TaW2Ge3Si3 (I4mm)

This crystal was derived from VW2Ge3Si3 (I4mm; itself made from WSi2 by substitution) by replacing V by Ta.

VASP relaxed the cell in r2SCAN, with PBE PAW potentials (Si, Ge_d, Ta_pv, W_sv), a 500 eV cutoff, Gaussian smearing of 0.1 eV. A copy was also relaxed with PBEsol (Quantum ESPRESSO), the machine-learned potential PET-OMat-S and optB88-vdW (VASP).

Computing times, on virtual CPUs of a shared Intel Xeon server
Method | k-points | One run
r2SCAN (VASP) | 9×9×9 | not given
PBEsol (Quantum ESPRESSO) | 9×9×9 | 2.5 min on 8 CPUs
optB88-vdW (VASP) | 9×9×9 | not given
MS2 (VASP) | 9×9×9 | not given
PET-OMat-S | n/a | under 1 s on 1 CPU
One run is the wall time to compute the 9-atom cell from scratch, at fixed geometry with those k-points, plus any analysis of its bands, orbitals and charges, which differs between methods.

The density of states is a broadened average over interpolated bands, and can be 20% or more from the value at the Fermi level itself.

data_TaW2Ge3Si3
_symmetry_space_group_name_H-M 'I4mm'
_symmetry_Int_Tables_number 107
_cell_length_a 3.286
_cell_length_b 3.286
_cell_length_c 24.304
_cell_angle_alpha 90
_cell_angle_beta 90
_cell_angle_gamma 90
loop_
_atom_site_label
_atom_site_fract_x
_atom_site_fract_y
_atom_site_fract_z
Si1 0 0 0.1134
Si2 0 0 0.2187
Si3 0 0 0.8887
Ta1 0 0 0.3336
Ge1 0 0 0.7764
Ge2 0 0 0.4455
Ge3 0 0 0.5562
W1 0 0 0.0018
W2 0 0 0.6657

Property | Method and value
Formation energy (eV/atom) | r2SCAN gives −0.120, PBEsol gives −0.267, PET-OMat-S gives −0.156, optB88-vdW gives −0.050
Volume per atom (Å³) | r2SCAN gives 14.58, PBEsol gives 14.42, PET-OMat-S gives 14.86, optB88-vdW gives 15.11
Bulk modulus (GPa) | PET-OMat-S gives 179
Density of states at E_F (states/eV per atom) | r2SCAN gives 0.22, PBEsol gives 0.24, optB88-vdW gives 0.26

It has no band gap in r2SCAN, and the states at the Fermi level are mainly W d and Ta d.

At 0 K, PET-OMat-S finds no imaginary vibration in a supercell of 36 atoms.